Relaxed structures: Ca2ZrSnS6

Biaxial strain was applied to Ca2ZrSnS6 in the (001) plane. Positive strain is tensile. Indices refer to the conventional cell of the ordered crystal (P21/c). The atoms and the rest of the lattice relaxed, so that the only stress is the imposed one.

Ca2ZrSnS6 (P21/c), relaxed in r2SCAN (VASP):
{"group": "P2_1/c", "cell": {"a": 6.585, "b": 7.035, "c": 11.603, "beta": 124.1}, "sites": [["Ca", "4e", 0.2131, 0.0923, 0.2458], ["S", "4e", 0.1223, 0.1885, 0.9392], ["S", "4e", 0.2518, 0.6898, 0.934], ["S", "4e", 0.3779, 0.0371, 0.749], ["Sn", "2c", 0, 0, 0.5], ["Zr", "2b", 0.5, 0, 0]]}

Ca2ZrSnS6 (P21/c), -0.8% biaxial strain in the (001) plane, relaxed in r2SCAN (VASP):
{"group": "P2_1/c", "cell": {"a": 6.532, "b": 6.979, "c": 11.609, "beta": 123.63}, "sites": [["Ca", "4e", 0.2113, 0.0936, 0.2452], ["S", "4e", 0.1202, 0.1879, 0.939], ["S", "4e", 0.2524, 0.688, 0.9332], ["S", "4e", 0.3778, 0.035, 0.7496], ["Sn", "2c", 0, 0, 0.5], ["Zr", "2b", 0.5, 0, 0]]}

Ca2ZrSnS6 (P21/c), -0.8% biaxial strain in the (001) plane, relaxed in PBEsol (VASP):
{"group": "P2_1/c", "cell": {"a": 6.455, "b": 6.94, "c": 11.481, "beta": 123.53}, "sites": [["Ca", "4e", 0.2084, 0.0978, 0.2448], ["S", "4e", 0.1174, 0.1848, 0.9387], ["S", "4e", 0.2556, 0.6866, 0.9319], ["S", "4e", 0.3814, 0.0347, 0.7501], ["Sn", "2c", 0, 0, 0.5], ["Zr", "2b", 0.5, 0, 0]]}

Ca2ZrSnS6 (P21/c), +0.8% biaxial strain in the (001) plane, relaxed in r2SCAN (VASP):
{"group": "P2_1/c", "cell": {"a": 6.638, "b": 7.091, "c": 11.601, "beta": 124.57}, "sites": [["Ca", "4e", 0.2148, 0.0911, 0.2465], ["S", "4e", 0.1242, 0.189, 0.9394], ["S", "4e", 0.2515, 0.6915, 0.9348], ["S", "4e", 0.3781, 0.0392, 0.7484], ["Sn", "2c", 0, 0, 0.5], ["Zr", "2b", 0.5, 0, 0]]}

Ca2ZrSnS6 (P21/c), +0.8% biaxial strain in the (001) plane, relaxed in PBEsol (VASP):
{"group": "P2_1/c", "cell": {"a": 6.559, "b": 7.052, "c": 11.464, "beta": 124.48}, "sites": [["Ca", "4e", 0.2122, 0.0948, 0.2461], ["S", "4e", 0.1217, 0.1861, 0.939], ["S", "4e", 0.2541, 0.6907, 0.9332], ["S", "4e", 0.3825, 0.0401, 0.7488], ["Sn", "2c", 0, 0, 0.5], ["Zr", "2b", 0.5, 0, 0]]}

Ca2ZrSnS6 (P21/c), +1.6% biaxial strain in the (001) plane, relaxed in r2SCAN (VASP):
{"group": "P2_1/c", "cell": {"a": 6.69, "b": 7.148, "c": 11.603, "beta": 125.05}, "sites": [["Ca", "4e", 0.2165, 0.09, 0.2474], ["S", "4e", 0.1261, 0.1893, 0.9394], ["S", "4e", 0.2513, 0.6931, 0.9356], ["S", "4e", 0.3784, 0.0413, 0.7478], ["Sn", "2c", 0, 0, 0.5], ["Zr", "2b", 0.5, 0, 0]]}

Ca2ZrSnS6 (P21/c), +1.6% biaxial strain in the (001) plane, relaxed in PBEsol (VASP):
{"group": "P2_1/c", "cell": {"a": 6.611, "b": 7.108, "c": 11.462, "beta": 124.96}, "sites": [["Ca", "4e", 0.2139, 0.0935, 0.247], ["S", "4e", 0.1237, 0.1865, 0.939], ["S", "4e", 0.2537, 0.6926, 0.934], ["S", "4e", 0.3831, 0.0427, 0.7482], ["Sn", "2c", 0, 0, 0.5], ["Zr", "2b", 0.5, 0, 0]]}

Ca2ZrSnS6 (P21/c), +1.6% biaxial strain in the (001) plane, other dimensions held, relaxed in r2SCAN (VASP):
{"group": "P2_1/c", "cell": {"a": 6.69, "b": 7.148, "c": 11.662, "beta": 124.52}, "sites": [["Ca", "4e", 0.2151, 0.0895, 0.2459], ["S", "4e", 0.127, 0.1899, 0.94], ["S", "4e", 0.2492, 0.6933, 0.9346], ["S", "4e", 0.3765, 0.0397, 0.7483], ["Sn", "2c", 0, 0, 0.5], ["Zr", "2b", 0.5, 0, 0]]}

Ca2ZrSnS6 (P21/c), +1.6% biaxial strain in the (001) plane, other dimensions held, relaxed in PBEsol (VASP):
{"group": "P2_1/c", "cell": {"a": 6.611, "b": 7.108, "c": 11.528, "beta": 124.42}, "sites": [["Ca", "4e", 0.2126, 0.0929, 0.2455], ["S", "4e", 0.1248, 0.1873, 0.9396], ["S", "4e", 0.2515, 0.6927, 0.933], ["S", "4e", 0.3806, 0.0406, 0.7488], ["Sn", "2c", 0, 0, 0.5], ["Zr", "2b", 0.5, 0, 0]]}
